Relaxed structures: In4P3As

In In4P3As, one As atom in 4 was replaced by S or Ge. All runs used one cell of 32 atoms, in which the atoms and the lattice relaxed.

In4P3As (I212121), relaxed in r2SCAN+D3(BJ):
{"group": "I2_12_12_1", "cell": {"a": 5.933, "b": 5.934, "c": 23.68}, "sites": [["As", "4c", 0, 0.25, 0.4365], ["In", "4a", 0.2459, 0.5, 0.25], ["In", "4b", 0.25, 0.4901, 0], ["In", "8d", 0.2433, 0.0026, 0.8729], ["P", "4c", 0, 0.25, 0.1877], ["P", "4c", 0, 0.25, 0.6894], ["P", "4c", 0, 0.25, 0.9364]]}

S substituting for As in In4P3As (I212121), 1 in 4, relaxed in r2SCAN:
32
Lattice="-5.977 5.9708 0 5.9698 5.9636 0 -2.9885 2.9854 -11.9054" pbc="T T T"
In -1.488 5.979 -11.902
In -4.495 8.943 -11.902
P -2.989 4.461 -10.448
P -5.987 7.46 -10.414
P 0.004 7.461 -10.414
P -2.994 10.461 -10.448
In -4.492 5.935 -8.987
In -7.438 9.004 -8.978
In -1.491 8.986 -8.987
In -4.522 11.888 -8.978
As -2.991 7.461 -7.465
S 2.982 7.457 -7.466
P -0.006 10.443 -7.49
P -0.003 4.475 -7.441
In 1.414 8.962 -5.957
In -1.427 11.923 -5.957
In -1.447 5.975 -5.947
In -4.535 8.947 -5.947
As -2.983 4.46 -4.449
P -5.991 7.469 -4.447
P 0.009 7.452 -4.447
As -2.999 10.462 -4.449
In -1.476 2.946 -2.912
In -4.503 6.006 -2.942
In 1.47 6.005 -2.912
In -1.48 8.916 -2.942
P -0.003 4.475 -1.462
P -2.991 7.461 -1.454
P -0.006 10.443 -1.492
P 2.982 7.457 -1.436
In 4.481 5.936 -0.007
In 1.483 8.979 -0.007

S substituting for As in In4P3As (I212121), 1 in 4, relaxed in PBEsol:
32
Lattice="-5.9492 5.9439 0 5.9418 5.9366 0 -2.9746 2.972 -11.8407" pbc="T T T"
In -1.476 5.95 -11.835
In -4.478 8.904 -11.835
P -2.975 4.44 -10.396
P -5.96 7.427 -10.356
P 0.005 7.427 -10.356
P -2.98 10.414 -10.396
In -4.47 5.906 -8.942
In -1.484 8.948 -8.942
In -7.406 8.964 -8.928
In -4.498 11.834 -8.928
P -0.006 10.395 -7.452
P -0.003 4.455 -7.401
As -2.977 7.427 -7.426
S 2.968 7.423 -7.425
In -1.437 5.949 -5.915
In -4.517 8.905 -5.915
In 1.409 8.922 -5.926
In -1.422 11.869 -5.926
As -2.966 4.44 -4.423
P -5.967 7.437 -4.423
P 0.012 7.417 -4.423
As -2.989 10.414 -4.423
In -1.467 2.931 -2.889
In -4.485 5.98 -2.929
In 1.462 5.979 -2.889
In -1.47 8.875 -2.929
P -2.977 7.427 -1.451
P -0.006 10.395 -1.487
P -0.003 4.455 -1.447
P 2.968 7.423 -1.423
In 4.46 5.905 -0.007
In 1.476 8.942 -0.007

S substituting for As in In4P3As (I212121), 1 in 4, relaxed in r2SCAN+D3(BJ):
32
Lattice="-5.9522 5.9454 0 5.9409 5.9341 0 -2.9761 2.9727 -11.8467" pbc="T T T"
In -1.482 5.951 -11.843
In -4.478 8.904 -11.843
P -2.976 4.441 -10.397
P -5.962 7.428 -10.361
P 0.001 7.427 -10.361
P -2.985 10.414 -10.397
In -4.473 5.909 -8.943
In -1.488 8.946 -8.943
In -7.407 8.965 -8.933
In -4.506 11.835 -8.933
P -0.01 10.395 -7.454
P -0.004 4.455 -7.403
As -2.98 7.427 -7.427
S 2.966 7.422 -7.431
In -1.443 5.947 -5.916
In -4.518 8.907 -5.916
In 1.404 8.919 -5.932
In -1.424 11.87 -5.932
As -2.973 4.438 -4.428
P -5.968 7.437 -4.425
P 0.007 7.418 -4.425
As -2.987 10.417 -4.428
In -1.471 2.933 -2.896
In -4.484 5.98 -2.929
In 1.462 5.977 -2.896
In -1.476 8.875 -2.929
P -0.004 4.455 -1.454
P -0.01 10.395 -1.486
P -2.98 7.427 -1.447
P 2.966 7.422 -1.426
In 4.459 5.905 -0.006
In 1.473 8.938 -0.006

Ge substituting for As in In4P3As (I212121), 1 in 4, spin-polarized, relaxed in r2SCAN:
32
Lattice="-5.9417 5.9372 0 5.9343 5.9299 0 -2.9708 2.9686 -12.0086" pbc="T T T"
In 1.472 8.884 -12.007
In -1.485 11.883 -12.007
P -2.971 4.462 -10.557
P -2.976 10.376 -10.557
P -5.928 7.418 -10.523
P -0.019 7.419 -10.523
In -4.476 5.891 -9.05
In -7.431 8.918 -9.074
In -1.472 8.946 -9.05
In -4.458 11.857 -9.074
P -0.003 4.45 -7.541
As -2.974 7.419 -7.529
Ge 2.964 7.415 -7.52
P -0.006 10.384 -7.518
In -1.429 5.931 -6.009
In -4.518 8.907 -6.009
In 1.432 8.873 -5.995
In -1.445 11.894 -5.995
As -2.983 4.462 -4.475
P -5.925 7.415 -4.465
P -0.022 7.423 -4.465
As -2.965 10.375 -4.475
In -1.471 2.93 -2.968
In 1.465 5.97 -2.968
In -4.467 5.979 -2.929
In -1.48 8.859 -2.929
P -0.003 4.45 -1.516
P 2.964 7.415 -1.472
P -0.006 10.384 -1.482
P -2.974 7.419 -1.433
In 1.47 2.999 -0.011
In -1.476 5.901 -0.011

Ge substituting for As in In4P3As (I212121), 1 in 4, spin-polarized, relaxed in PBEsol:
32
Lattice="-5.9189 5.9069 0 5.9155 5.9034 0 -2.9595 2.9534 -11.9389" pbc="T T T"
In 1.469 8.839 -11.936
In -1.475 11.829 -11.936
P -2.957 4.435 -10.497
P -5.901 7.38 -10.461
P -0.021 7.384 -10.461
P -2.965 10.33 -10.497
In -4.456 5.856 -9
In -7.398 8.871 -9.018
In -1.465 8.908 -9
In -4.443 11.801 -9.018
P -0.001 4.429 -7.502
As -2.961 7.382 -7.486
Ge 2.956 7.381 -7.479
P -0.003 10.334 -7.474
In -1.42 5.899 -5.975
In 1.421 8.826 -5.963
In -4.502 8.866 -5.975
In -1.427 11.842 -5.963
As -2.974 4.436 -4.453
As -2.947 10.329 -4.453
P -5.897 7.379 -4.438
P -0.024 7.386 -4.438
In -1.465 2.913 -2.95
In 1.463 5.945 -2.95
In -4.446 5.95 -2.909
In -1.475 8.815 -2.909
P -0.001 4.429 -1.512
P 2.956 7.381 -1.46
P -0.003 10.334 -1.475
P -2.961 7.382 -1.419
In 1.463 2.987 -0.01
In -1.465 5.871 -0.01

Ge substituting for As in In4P3As (I212121), 1 in 4, spin-polarized, relaxed in r2SCAN+D3(BJ):
32
Lattice="-5.9145 5.9073 0 5.9077 5.9006 0 -2.9572 2.9536 -11.9567" pbc="T T T"
In 1.466 8.839 -11.955
In -1.477 11.825 -11.955
P -2.957 4.438 -10.512
P -5.899 7.38 -10.477
P -0.021 7.383 -10.477
P -2.963 10.325 -10.512
In -4.454 5.86 -9.011
In -7.396 8.871 -9.034
In -1.465 8.903 -9.011
In -4.438 11.799 -9.034
P -0.003 4.428 -7.51
As -2.96 7.382 -7.496
Ge 2.951 7.378 -7.488
P -0.006 10.332 -7.484
In -1.422 5.9 -5.984
In 1.424 8.827 -5.969
In -4.497 8.863 -5.984
In -1.436 11.837 -5.969
As -2.97 4.439 -4.456
As -2.95 10.324 -4.456
P -5.896 7.378 -4.446
P -0.024 7.385 -4.446
In -1.464 2.915 -2.955
In 1.459 5.941 -2.955
In -4.445 5.949 -2.916
In -1.474 8.814 -2.916
P -0.003 4.428 -1.511
P 2.951 7.378 -1.465
P -0.006 10.332 -1.476
P -2.96 7.382 -1.425
In 1.463 2.985 -0.01
In -1.468 5.871 -0.01
